Relaxed structures: SiC

In SiC, one C atom in 18 was replaced by B or Cl. All runs used one cell of 36 atoms, in which the atoms and the lattice relaxed.

Cl substituting for C in SiC (P63mc), 1 in 18, relaxed in r2SCAN (VASP):
{"group": "R3m", "cell": {"a": 9.323, "c": 15.362}, "sites": [["C", "3a", 0, 0, 0.1559], ["C", "3a", 0, 0, 0.4869], ["C", "9b", 0.1079, 0.554, 0.6534], ["C", "9b", 0.1089, 0.5544, 0.3182], ["C", "9b", 0.1107, 0.5554, 0.9869], ["C", "18c", 0.0054, 0.3371, 0.1541], ["Cl", "3a", 0, 0, 0.8222], ["Si", "3a", 0, 0, 0.2794], ["Si", "3a", 0, 0, 0.6123], ["Si", "3a", 0, 0, 0.9655], ["Si", "9b", 0.0449, 0.5224, 0.4331], ["Si", "9b", 0.1099, 0.2198, 0.1117], ["Si", "9b", 0.1108, 0.2217, 0.4448], ["Si", "18c", 0.0005, 0.3326, 0.2766]]}

Cl substituting for C in SiC (P63mc), 1 in 18, relaxed in PBEsol (GPAW):
{"group": "R3m", "cell": {"a": 9.342, "c": 15.37}, "sites": [["C", "3a", 0, 0, 0.1549], ["C", "3a", 0, 0, 0.4866], ["C", "9b", 0.1073, 0.5537, 0.6538], ["C", "9b", 0.1092, 0.5546, 0.3178], ["C", "9b", 0.1108, 0.5554, 0.9867], ["C", "18c", 0.0052, 0.3371, 0.154], ["Cl", "3a", 0, 0, 0.822], ["Si", "3a", 0, 0, 0.279], ["Si", "3a", 0, 0, 0.6117], ["Si", "3a", 0, 0, 0.9675], ["Si", "9b", 0.0484, 0.5242, 0.4334], ["Si", "9b", 0.1105, 0.2209, 0.1119], ["Si", "9b", 0.1107, 0.2213, 0.4445], ["Si", "18c", 0.0005, 0.3326, 0.2767]]}
